Relaxed structures: Rb2InCuCl6

Superlattices of Rb2InCuCl6 and K2InCuCl6 were built with (111) interfaces. Each has n planes of Rb and then n of K, and n was varied. Each stands free: its atoms and lattice relaxed, so the two kinds of layer share one in-plane lattice. The two pure crystals are given unstrained, in the same structure.

KRbInCuCl6 (F-43m), 1 + 1 superlattice, unstable to distortion according to a learned potential, relaxed in PBEsol (Quantum ESPRESSO):
{"group": "F-43m", "cell": {"a": 9.972}, "sites": [["Cl", "24f", 0, 0, 0.2546], ["Cu", "4b", 0, 0, 0.5], ["In", "4a", 0, 0, 0], ["K", "4d", 0.25, 0.25, 0.75], ["Rb", "4c", 0.25, 0.25, 0.25]]}

KRbInCuCl6 (R-3m), 2 + 2 superlattice, unstable to distortion according to a learned potential, relaxed in PBEsol (Quantum ESPRESSO):
{"group": "R-3m", "cell": {"a": 7.054, "c": 34.534}, "sites": [["Cl", "18h", 0.0048, 0.5024, 0.6263], ["Cl", "18h", 0.0077, 0.5038, 0.1253], ["Cu", "3a", 0, 0, 0], ["Cu", "3b", 0, 0, 0.5], ["In", "6c", 0, 0, 0.2502], ["K", "6c", 0, 0, 0.3748], ["Rb", "6c", 0, 0, 0.1247]]}

K2InCuCl6 (Fm-3m), unstable to distortion according to a learned potential, relaxed in r2SCAN (VASP):
{"group": "Fm-3m", "cell": {"a": 10.031}, "sites": [["Cl", "24e", 0, 0, 0.2529], ["Cu", "4b", 0, 0, 0.5], ["In", "4a", 0, 0, 0], ["K", "8c", 0.25, 0.25, 0.25]]}

K2InCuCl6 (Fm-3m), unstable to distortion according to a learned potential, relaxed in PBEsol (Quantum ESPRESSO):
{"group": "Fm-3m", "cell": {"a": 9.946}, "sites": [["Cl", "24e", 0, 0, 0.2548], ["Cu", "4b", 0, 0, 0.5], ["In", "4a", 0, 0, 0], ["K", "8c", 0.25, 0.25, 0.25]]}
